Monoclinic B2Al2NAsP2 from first principles

This crystal was modelled from Ga2Al2NP3 (C2; itself made from GaP by substitution) by replacing Ga by B, then replacing 33.3% of the P by As in an ordered pattern.

Method
The geometry is from HSE06 (our DFT code, 420 eV cutoff) under symmetry constraints. Single-point runs followed with RPA@r2SCAN (VASP). Values from r2SCAN (our DFT code) follow a separate relaxation.

Computing times, on virtual CPUs of a shared AMD EPYC server
Method | k-points | One run
HSE06 (our DFT code) | 6×6×6 | 67 s on 2 CPUs
r2SCAN (our DFT code) | 6×6×6 | 68 s on 1 CPU
SCAN (GPAW) | 6×6×6 | not given
MS1 (VASP) | 6×6×6 | not given
HISS (our DFT code) | 3×3×3 | 40 s on 1 CPU
RPA@r2SCAN (VASP) | n/a | not given
One run is the wall time to compute the 8-atom cell from scratch, at fixed geometry with those k-points, plus any analysis of its bands, orbitals and charges, which differs between methods. Semilocal runs correct the energies, forces and stresses of HISS (our DFT code) for a coarse k-mesh, and a single run's time leaves them out. The RPA's time for a cell covers about twenty starts of its program, on the primitive cell and several k-meshes, which count as one run.

The formation energy's elemental references include orthorhombic P. The RPA's numerical error is about 5 meV per atom in a crystal with a clear gap and 15 in one without, or at times three times that, so it doesn't resolve smaller differences.

Properties
Property | Method and value
Band gap (eV) | HSE06 gives 0.81, r2SCAN gives 0.56
Formation energy (eV/atom) | HSE06 gives −0.417, r2SCAN gives −0.431, RPA@r2SCAN gives −0.464
Volume per atom (Å³) | HSE06 gives 13.63, r2SCAN gives 13.76
Harmonic-mean electron mass (m_e) | r2SCAN gives 0.290

PBEsol in our DFT code disagrees on the band gap, giving 0.00 eV. Local-orbital LDA in the program CP2K disagrees on the band gap, giving 0.11 eV.

Stability
At 0 K, HSE06 finds no imaginary vibration at the zone centre. Its HSE06 energy of mixing from B2Al2NP3 and B2Al2NAs3 in the C2 structure is −19 meV/atom. In RPA@r2SCAN (VASP), at the HSE06 geometry, this crystal's energy of mixing from B2Al2NP3 and B2Al2NAs3 in the C2 structure is −18.0 meV/atom.

Structure
The crystal is monoclinic (C2). Its primitive cell in POSCAR format:
B2Al2NAsP2
1.0
5.2413 -2.4452 -0.2343
5.2413 2.4452 -0.2343
-2.2858 0 4.3574
N Al As P B
1 2 1 2 2
Direct
0.9264 0.0736 0.5
0.5614 0.2064 0.5972
0.7936 0.4386 0.4028
0.3136 0.6864 0
0.6171 0.878 0.8034
0.122 0.3829 0.1966
0.1955 0.0296 0.812
0.9704 0.8045 0.188